Relaxed structures: RbNaS

In RbNaS, one Na atom in 8 was replaced by K, Zn or Pt. All runs used one cell of 24 atoms, in which the atoms and the lattice relaxed.

K substituting for Na in RbNaS (P4/nmm), 1 in 8, relaxed in r2SCAN (VASP):
{"group": "I-4m2", "cell": {"a": 9.485, "c": 15.223}, "sites": [["K", "2a", 0, 0, 0], ["Na", "2b", 0, 0, 0.5], ["Na", "4f", 0, 0.5, 0.0003], ["Na", "8g", 0.2479, 0.2479, 0.5], ["Rb", "8i", 0, 0.2506, 0.8227], ["Rb", "8i", 0, 0.2523, 0.3252], ["S", "8i", 0, 0.2513, 0.6018], ["S", "8i", 0, 0.2621, 0.1068]]}

K substituting for Na in RbNaS (P4/nmm), 1 in 8, relaxed in PBEsol (VASP):
{"group": "I-4m2", "cell": {"a": 9.386, "c": 15.209}, "sites": [["K", "2a", 0, 0, 0], ["Na", "2b", 0, 0, 0.5], ["Na", "4f", 0, 0.5, 0.0001], ["Na", "8g", 0.2476, 0.2476, 0.5], ["Rb", "8i", 0, 0.2507, 0.822], ["Rb", "8i", 0, 0.2526, 0.3243], ["S", "8i", 0, 0.2512, 0.604], ["S", "8i", 0, 0.2612, 0.1085]]}

Zn substituting for Na in RbNaS (P4/nmm), 1 in 8, spin-polarized, relaxed in r2SCAN (VASP):
{"group": "I-4m2", "cell": {"a": 9.45, "c": 15.062}, "sites": [["Na", "2b", 0, 0, 0.5], ["Na", "4f", 0, 0.5, 0.0047], ["Na", "8g", 0.2493, 0.2493, 0.5], ["Rb", "8i", 0, 0.2367, 0.3197], ["Rb", "8i", 0, 0.2564, 0.8284], ["S", "8i", 0, 0.2223, 0.0915], ["S", "8i", 0, 0.2508, 0.6004], ["Zn", "2a", 0, 0, 0]]}

Zn substituting for Na in RbNaS (P4/nmm), 1 in 8, spin-polarized, relaxed in PBEsol (VASP):
{"group": "I-4m2", "cell": {"a": 9.382, "c": 15.006}, "sites": [["Na", "2b", 0, 0, 0.5], ["Na", "4f", 0, 0.5, 0.0051], ["Na", "8g", 0.2487, 0.2487, 0.5], ["Rb", "8i", 0, 0.2345, 0.3178], ["Rb", "8i", 0, 0.2572, 0.8289], ["S", "8i", 0, 0.2201, 0.0924], ["S", "8i", 0, 0.2503, 0.6032], ["Zn", "2a", 0, 0, 0]]}

Pt substituting for Na in RbNaS (P4/nmm), 1 in 8, spin-polarized, relaxed in r2SCAN (VASP):
24
Lattice="-0.1944 9.4063 0.089 -9.4063 0.1944 -0.089 4.68 4.68 7.7902" pbc="T T T"
Na -4.801 0.126 -0.003
Na -7.355 2.446 0.098
S -4.83 2.452 1.515
S -4.777 7.163 1.597
S -0.178 7.2 1.668
S -0.18 2.671 1.756
Rb -2.521 4.834 2.628
Rb -7.145 4.873 2.703
Rb -2.456 9.577 2.672
Rb -7.224 9.597 2.817
Rb -4.925 11.895 4.968
Rb -4.906 7.127 5.113
Rb -0.201 11.816 5.083
Rb -0.163 7.193 5.157
S 2 4.851 6.029
S -2.529 4.85 6.117
S -2.491 9.449 6.189
S 2.219 9.502 6.271
Na 2.226 12.026 7.688
Na 2.305 7.046 7.788
Na -0.086 9.438 7.788
Na 4.546 9.473 7.789
Na -2.258 11.61 7.788
Pt -4.169 13.52 7.788

Pt substituting for Na in RbNaS (P4/nmm), 1 in 8, spin-polarized, relaxed in PBEsol (VASP):
24
Lattice="-0.1942 9.3027 0.0918 -9.3027 0.1942 -0.0918 4.6297 4.6297 7.7989" pbc="T T T"
Na -4.762 0.137 -0.01
Na -7.283 2.424 0.103
S -4.762 2.421 1.561
S -4.716 7.082 1.626
S -0.196 7.158 1.689
S -0.177 2.654 1.798
Rb -7.053 4.813 2.716
Rb -2.495 4.777 2.655
Rb -2.442 9.477 2.705
Rb -7.145 9.493 2.806
Rb -4.872 11.766 4.988
Rb -4.856 7.063 5.089
Rb -0.156 7.116 5.14
Rb -0.192 11.674 5.078
S 1.967 4.798 5.996
S -2.537 4.817 6.105
S -2.461 9.337 6.168
S 2.2 9.383 6.233
Na 2.197 11.904 7.691
Na 2.315 6.936 7.797
Na -0.06 9.311 7.797
Na 4.484 9.383 7.804
Na -2.222 11.473 7.797
Pt -4.132 13.383 7.797
